Relaxed structures: Ag

In pure Ag, one Ag atom in 27 was replaced by Mg, Zn or Cd. All runs used one cell of 27 atoms, in which the atoms and the lattice relaxed.

Mg substituting for Ag in Ag (Fm-3m), 1 in 27, relaxed in PBE (VASP):
{"group": "Fm-3m", "cell": {"a": 12.449}, "sites": [["Ag", "24e", 0, 0, 0.3331], ["Ag", "32f", 0.1668, 0.1668, 0.3332], ["Ag", "48h", 0, 0.1661, 0.1661], ["Mg", "4a", 0, 0, 0]]}
